Trigonal Au3NbSe3Te from first principles

This crystal was derived from Cu3NbSe3Te (R3m) by replacing Cu by Au.

The geometry is from HSE06 (VASP, 500 eV cutoff) under symmetry constraints. Values from r2SCAN (VASP) and the machine-learned potential PET-OMat-S+D3(BJ) follow a separate relaxation.

Computing times, on virtual CPUs of a shared Intel Xeon server
Method | k-points | One run
HSE06 (VASP) | 3×3×3 | not given
r2SCAN (VASP) | 4×4×4 | not given
SCAN (GPAW) | 4×4×4 | 3.1 min on 2 CPUs
TASK (VASP) | 4×4×4 | not given
DD-RSH-CAM (VASP) | 3×3×3 | not given
HSE06+BSE (VASP) | 5×5×5 | not given
PET-OMat-S+D3(BJ) | n/a | under 1 s on 1 CPU
One run is the wall time to compute the 8-atom cell from scratch, at fixed geometry with those k-points, plus any analysis of its bands, orbitals and charges, which differs between methods. One run of DD-RSH-CAM (VASP) leaves out the run for its permittivity. Semilocal runs correct the energies, forces and stresses of HSE06 (VASP) for a coarse k-mesh, and a single run's time leaves them out. The time of a method with +BSE in its name includes its semilocal bands and screening, but not the run whose gap it borrows.

Spin-orbit coupling is left out of the properties listed below, though the crystal holds Te. Optical values are for the mean permittivity over polarisations, from direct transitions, broadened by 0.1 eV or more, and lack excitons, local fields and phonons. They have a k-mesh of their own (8×8×8), which can leave them a few per cent off. For HSE06 they come from its own bands, often on a coarser mesh. The onset of absorption is not the band gap. In tests on known crystals, it was typically 23% too low in PBEsol and 8% too low in r2SCAN, but 9% too high with the hybrid HSE06. In tests on transparent crystals, the index at 589 nm was typically 11% too high in PBEsol and 6% too high in r2SCAN, and 3 or 4% off with the hybrid HSE06. The HSE06 k-mesh is coarse, which can put its gap about 0.05 eV off.

data_Au3NbSe3Te
_symmetry_space_group_name_H-M 'R3m'
_symmetry_Int_Tables_number 160
_cell_length_a 8.804
_cell_length_b 8.804
_cell_length_c 10.345
_cell_angle_alpha 90
_cell_angle_beta 90
_cell_angle_gamma 120
loop_
_atom_site_label
_atom_site_fract_x
_atom_site_fract_y
_atom_site_fract_z
Au1 0.1698 0.3395 0.0021
Se1 0.3049 0.1524 0.0854
Nb1 0 0 0.1657
Te1 0 0 0.431

Band gap (eV): HSE06 gives 1.35, r2SCAN gives 0.85
Formation energy (eV/atom): HSE06 gives −0.423, r2SCAN gives −0.378, PET-OMat-S+D3(BJ) gives −0.196
Volume per atom (Å³): HSE06 gives 28.93, r2SCAN gives 28.46, PET-OMat-S+D3(BJ) gives 27.45
Onset of strong absorption (10 per μm), in eV: HSE06 gives 2.38, r2SCAN gives 1.82
Reflectance at 589 nm (%): HSE06 gives 29.8, r2SCAN gives 38.1

In HSE06 the gap is indirect. Local-orbital vdW-DF in the program SIESTA disagrees on the volume per atom, giving 32.22 Å³. All-electron PBEsol in the program FLEUR disagrees on the band gap, giving 0.46 eV. mBJ in the program VASP has no result, as it failed a test of convergence.

At 0 K, PBEsol in the program VASP finds no imaginary vibration at the zone centre, though PET-OMat-S+D3(BJ) finds a vibration that is very soft or unstable.